Magnetic moments of Sr3MnO5 (I4/mcm)

The starting structure is that of Ba3VO5 (I4/mcm), with V replaced by Mn, and Ba replaced by Sr.

Method
VASP relaxed the atoms and the lattice in PBE+U, with PBE PAW potentials (O, Mn_pv, Sr_sv), a 520 eV cutoff, Gaussian smearing of 0.05 eV, U = 3.9 eV on Mn d and 5×5×5 k-points along the computed cell's own vectors. r2SCAN was run once at that geometry, with no U, from the same starting spins. The spins are collinear and spin–orbit coupling is left out, so no moment has an orbital part. An atom's moment is the part within a sphere round it, so the atoms' moments needn't add up to the cell's. In a test, such moments on V to Ni lay typically 0.2 to 0.4 μB from measured ordered moments. In a test, a search of spin orders like the one below ended with antiparallel spins for three in four known antiferromagnets, and with parallel ones for seven in eight ferromagnets.

Computing times, on virtual CPUs of a shared Intel Xeon server
Method | k-points | Work | Runs | Total CPU time
PBE+U (VASP) | 5×5×5 | 1 cell of 18 atoms, relaxed | 5 | 76 min
r2SCAN (VASP) | 5×5×5 | 1 cell of 18 atoms, fixed geometry | 1 | 38 min
A total includes any relaxation, mostly from another method's geometry, and further runs for band edges, spin states, other properties or references, whose cells and meshes can differ.

A machine-learned potential finds that the relaxed structure, once disturbed, distorts and gains about 6 meV per atom or more. The PBE+U formation energy is against the pure elements, each relaxed by the same method but with no U on Mn. It includes the fitted corrections of Wang et al. (2021) that the Materials Project uses: −0.687 eV for each O and −1.668 eV for each Mn. In a test on known compounds, such values lay typically 0.05 eV per atom from measured enthalpies, and over 0.18 in one case of ten. It doesn't show whether the crystal is stable against other compounds.

Results
Property | Method and value
Net spin moment of the 18-atom cell | PBE+U gives 0.00 μB, r2SCAN gives 0.00 μB
Formation energy | PBE+U gives −2.684 eV/atom
Volume | PBE+U gives 15.31 Å³ per atom

In PBE+U the state given has antiparallel spins that cancel, and a gap at the computed k-points. Its spins started with sizes of 5 μB on Mn. The crystal was first relaxed from a start with parallel spins, and one other pattern of signs was then tried at that geometry. That lay 6 meV per atom of Mn below the first state, so it was relaxed in its turn and is the one given. The first had parallel spins, with a net moment of 6.00 μB for this cell. So small a difference leaves the true order open. The relaxation kept the symmetry of the atoms and their starting spins. Any distortions of under 0.02 Å were then averaged out.

Structure
The crystal is tetragonal (I4/mcm). Its 18-atom cell in JSON:
{"lattice_angstrom": [[-3.4478, 3.4478, 5.7946], [3.4478, -3.4478, 5.7946], [3.4478, 3.4478, -5.7946]], "species": ["O", "O", "O", "O", "O", "O", "O", "O", "O", "O", "Mn", "Mn", "Sr", "Sr", "Sr", "Sr", "Sr", "Sr"], "fractional": [[0.2835, 0.7835, 0.7735], [0.7165, 0.2165, 0.2265], [0.0101, 0.5101, 0.2265], [0.7835, 0.0101, 0.5], [0.4899, 0.7165, 0.5], [0.9899, 0.4899, 0.7735], [0.2165, 0.9899, 0.5], [0.5101, 0.2835, 0.5], [0.5, 0.5, 0.0], [0.0, 0.0, 0.0], [0.25, 0.75, 0.5], [0.75, 0.25, 0.5], [0.75, 0.75, 0.0], [0.25, 0.25, 0.0], [0.6774, 0.1774, 0.8549], [0.3226, 0.8226, 0.1451], [0.1774, 0.3226, 0.5], [0.8226, 0.6774, 0.5]]}

Spin moments in μB, in the same order of atoms:
PBE+U: 0.00 0.00 0.00 0.00 0.00 0.00 0.00 0.00 0.00 0.00 2.87 −2.87 0.00 0.00 0.00 0.00 0.00 0.00
r2SCAN: 0.04 −0.04 0.04 −0.04 0.04 −0.04 0.04 −0.04 0.00 0.00 2.64 −2.64 0.00 0.00 0.00 0.00 0.00 0.00